Crystal record: MgPd2Ag3 (P6/mmm)

MgPd2Ag3 was derived from MgPd2Zn3 (P6/mmm) by replacing Zn by Ag.

How was it computed?
Structure relaxed by r2SCAN in our DFT code. Relaxed separately: the hybrid HSE06 (our DFT code), PBEsol (our DFT code) and the machine-learned potential PET-OMat-S.

Computing times, on virtual CPUs of a shared AMD EPYC server
Method | k-points | One run
r2SCAN (our DFT code) | 9×9×9 | 43 s on 1 CPU
PBEsol (our DFT code) | 9×9×9 | 29 s on 1 CPU
MGGAC (VASP) | 9×9×9 | not given
r2SCAN+SOC (our DFT code) | 9×9×9 | 50 s on 2 CPUs
HSE06 (our DFT code) | 7×7×7 | 33 s on 6 CPUs
HSEsol (our DFT code) | 7×7×7 | 36 s on 6 CPUs
PET-OMat-S | n/a | under 1 s on 1 CPU
One run is the wall time to compute the 6-atom cell from scratch, at fixed geometry with those k-points, plus any analysis of its bands, orbitals and charges, which differs between methods.

A machine-learned potential finds that this structure, once disturbed, distorts and gains at least 142 meV per atom. HSE06 tends to make a metal's bands too wide and its moments too large, so a GGA is often nearer to measurement. The density of states is a broadened average over interpolated bands, and can be 20% or more from the value at the Fermi level itself.

Where are the atoms?
The crystal is hexagonal (P6/mmm). Its primitive cell in extended XYZ format, in Å:
6
Lattice="5.2784 0 0 -2.6392 4.5712 0 0 0 4.622" pbc="T T T"
Mg 0 0 0
Ag 2.639 0 2.311
Ag 1.32 2.286 2.311
Ag -1.32 2.286 2.311
Pd 0 3.047 0
Pd 2.639 1.524 0

What does the calculation predict?
Property | r2SCAN | HSE06 | PBEsol | PET-OMat-S
Formation energy (eV/atom) | −0.069 | −0.138 | −0.060 | −0.105
Volume per atom (Å³) | 18.59 | 18.92 | 18.14 | 19.11
Bulk modulus (GPa) | n/a | 91 | 111 | 90
Density of states at E_F (states/eV per atom) | 0.28 | 0.24 | 0.29 | n/a
Shear modulus (GPa) | n/a | 33 | 42 | 37
Debye temperature from elasticity (K) | n/a | 252 | 283 | 265
Highest phonon at Γ (cm⁻¹) | 284 | 274 | 293 | 271

It has no band gap in r2SCAN. It has none in HSE06 or HSEsol either.

What is known of its stability?
At 0 K, r2SCAN finds it unstable, with imaginary vibration at the zone centre (down to 61i cm⁻¹).